Computed properties of OsTcO6 (P4/mmm)

This crystal was built from ReTcO6 (P4/m; itself made from ReO3 by substitution) by replacing Re by Os.

We optimised the atoms and lattice with plane-wave PBEsol in VASP, keeping the symmetry. For comparison we relaxed it with the machine-learned potential PET-OMat-S.

Computing times, on virtual CPUs of a shared server
Method | k-points | One run
PBEsol (VASP) | 8×8×11 | 3.2 min on 2 CPUs
LAK (VASP) | 8×8×11 | 9.7 min on 2 CPUs
PET-OMat-S | n/a | under 1 s on 1 CPU
One run is the wall time to compute the 8-atom cell from scratch, at fixed geometry with those k-points, plus any analysis of its bands, orbitals and charges, which differs between methods.

The density of states is a broadened average over interpolated bands, and can be 20% or more from the value at the Fermi level itself.

Property | PBEsol | PET-OMat-S
Formation energy (eV/atom) | −1.276 | n/a
Volume per atom (Å³) | 12.99 | 13.27
Bulk modulus (GPa) | n/a | 217
Density of states at E_F (states/eV per atom) | 0.29 | n/a

It has no band gap in PBEsol, and the states at the Fermi level are mainly O p, Os d and Tc d.

At 0 K, PET-OMat-S finds it unstable, with imaginary vibration at the zone centre (down to 63i cm⁻¹).

The crystal is tetragonal, P4/mmm (No. 123), with a = 5.279 Å, c = 3.729 Å. Its sites are O 4k (0.251, 0.251, 1/2), 1c (1/2, 1/2, 0), 1a (0, 0, 0); Tc 1d (1/2, 1/2, 1/2); Os 1b (0, 0, 1/2).